Nb2MoCrN4 (P-6m2)

This crystal was built from Ta2MoCrN4 (P-6m2; itself made from MoN by substitution) by replacing Ta by Nb.

How was it computed?
r2SCAN: meta-GGA DFT (our DFT code), gave the structure
HSE06: hybrid DFT (our DFT code), relaxed for itself
PBEsol: plane-wave DFT (our DFT code), relaxed for itself

Computing times, on virtual CPUs of a shared AMD EPYC server
Method | k-points | One run
r2SCAN (our DFT code) | 15×15×3 | 38 s on 1 CPU
PBEsol (our DFT code) | 15×15×3 | 32 s on 1 CPU
TM (VASP) | 15×15×3 | not given
r2SCAN (our DFT code, second run) | 15×15×3 | 29 s on 1 CPU
HSE06 (our DFT code) | 12×12×3 | 44 s on 4 CPUs
RPA@r2SCAN (VASP) | n/a | not given
PBEsol+DMFT (w2dynamics) | 22×22×6 | not given
One run is the wall time to compute the 8-atom cell from scratch, at fixed geometry with those k-points, plus any analysis of its bands, orbitals and charges, which differs between methods. The RPA's time for a cell covers about twenty starts of its program, on the primitive cell and several k-meshes, which count as one run. DMFT's k-points and times are for primitive cells, which can have fewer atoms, and one run covers its bands and all the iterations of its loop.

The properties listed below are for a state with no moment on Cr. HSE06 tends to make a metal's bands too wide and its moments too large, so a GGA is often nearer to measurement. The density of states is a broadened average over interpolated bands, and can be 20% or more from the value at the Fermi level itself.

Where are the atoms?
The crystal is hexagonal (P-6m2). Its primitive cell in extended XYZ format, in Å:
8
Lattice="2.8425 0 0 -1.4212 2.4616 0 0 0 11.3099" pbc="T T T"
N 0 1.641 1.355
N 1.421 0.821 4.421
N 1.421 0.821 6.889
N 0 1.641 9.955
Cr 0 0 5.655
Mo 0 0 0
Nb 0 0 2.918
Nb 0 0 8.392

What is known of its stability?
At 0 K, the machine-learned potential SevenNet-l3i5 finds it unstable, with imaginary vibration at the zone centre (down to 79i cm⁻¹). The RPA's numerical error is about 5 meV per atom in a crystal with a clear gap and 15 in one without, or at times three times that, so it doesn't resolve smaller differences. Its formation energies count from magnetic elements whose own energies can be 0.1 to 0.2 eV per atom off. In RPA@r2SCAN (VASP), at the r2SCAN geometry, this crystal's formation energy from the elements is −0.706 eV/atom.

What does the calculation predict?
Formation energy (eV/atom): r2SCAN gives −0.767, HSE06 gives −0.556, PBEsol gives −0.873
Volume per atom (Å³): r2SCAN gives 9.89, HSE06 gives 9.67, PBEsol gives 9.71
Bulk modulus (GPa): PBEsol gives 348
Density of states at E_F (states/eV per atom): r2SCAN gives 0.45, HSE06 gives 0.32, PBEsol gives 0.44
Shear modulus (GPa): PBEsol gives 224
Debye temperature from elasticity (K): PBEsol gives 801

It has no band gap in r2SCAN, and the states at the Fermi level are mainly Cr d and Nb d. It has none in HSE06 either. The machine-learned potential SevenNet-l3i5 disagrees on the shear modulus, giving 43 GPa. The hybrid HISS+SOC in our DFT code has no result, as its electronic state failed the program's own checks. Dynamical mean-field theory (PBEsol+DMFT in w2dynamics; U = 5.7 eV and J = 0.7 eV on Cr d; U = 3.7 eV and J = 0.53 eV on Mo d; U = 3.1 eV and J = 0.48 eV on Nb d; a static U of 6 eV on N p) describes the paramagnet at 600 K. Such results depend on U and J, and some true Mott insulators stay metals. The paramagnet is a Fermi liquid. It has a mass enhancement of 1.5 and unscreened d moments of up to 0.7 μB.